Monoclinic Al4AsSb3 from first principles

This crystal was built from Ga4AsSb3 (I-42m) by replacing Ga by Al, then rearranging the As and Sb atoms into a pattern of space group Pc.

VASP relaxed the cell in HSE06, with PBE PAW potentials (Al, As, Sb_GW), a 370 eV cutoff, Gaussian smearing of 0.02 eV, 25% exact exchange screened at 0.2 1/Å, and energies, forces and stresses corrected to twice the k-points along each axis by r2SCAN's change. A copy was also relaxed with r2SCAN (VASP).

Computing times, on virtual CPUs of a shared Intel Xeon server
Method | k-points | One run
HSE06 (VASP) | 2×2×2 | not given
r2SCAN (VASP) | 4×4×3 | not given
mBJ (VASP) | 4×4×3 | not given
TASK (GPAW) | 4×4×3 | 24 min on 8 CPUs
PBE0 (VASP) | 2×2×2 | not given
One run is the wall time to compute the 16-atom cell from scratch, at fixed geometry with those k-points, plus any analysis of its bands, orbitals and charges, which differs between methods. Semilocal runs correct the energies, forces and stresses of HSE06 (VASP) for a coarse k-mesh, and a single run's time leaves them out.

Spin-orbit coupling is left out of the properties listed below, though the crystal holds Sb. The HSE06 k-mesh is coarse, which can put its gap about 0.05 eV off.

The crystal is monoclinic (Pc). Its primitive cell in extended XYZ format, in Å:
16
Lattice="3.0227 3.0227 -6.0352 3.0258 3.0258 6.0382 6.0494 -6.0494 0" pbc="T T T"
Al 4.451 1.735 -1.472
Al 7.493 -1.425 4.611
Al 7.628 -4.465 1.546
Al 7.491 1.6 1.593
Al 7.566 -1.529 -1.365
Al 4.376 1.525 4.496
Al 10.441 -1.517 1.478
Al 4.365 -1.35 1.653
As 9.024 -2.983 0.055
As 5.933 3.13 -2.963
Sb 5.944 0.114 -5.979
Sb 9.02 -2.971 -5.972
Sb 5.95 0.096 0.054
Sb 6.007 -2.972 -2.961
Sb 9.012 0.057 -2.964
Sb 2.922 0.104 -2.954

At 0 K, the machine-learned potential PET-OMat-S+D3(BJ) finds no imaginary vibration at the zone centre. In HSE06 another ordering, of space group Fmm2, lies 4 meV/atom lower.

Property | Method and value
Band gap (eV) | HSE06 gives 1.62, r2SCAN gives 1.34
Formation energy (eV/atom) | HSE06 gives −0.353, r2SCAN gives −0.328
Volume per atom (Å³) | HSE06 gives 27.61, r2SCAN gives 27.76

In HSE06 the gap is direct in this ordered cell; the valence edge is mainly Sb p; the conduction edge is mainly Al s, Sb s and As s. PBE0 typically makes a semiconductor's gap 0.5 eV too wide. The hybrid PBE0 in the program VASP disagrees on the band gap, giving 2.29 eV. The machine-learned potential PET-OMat-S+D3(BJ) disagrees on the formation energy, giving −0.130 eV/atom.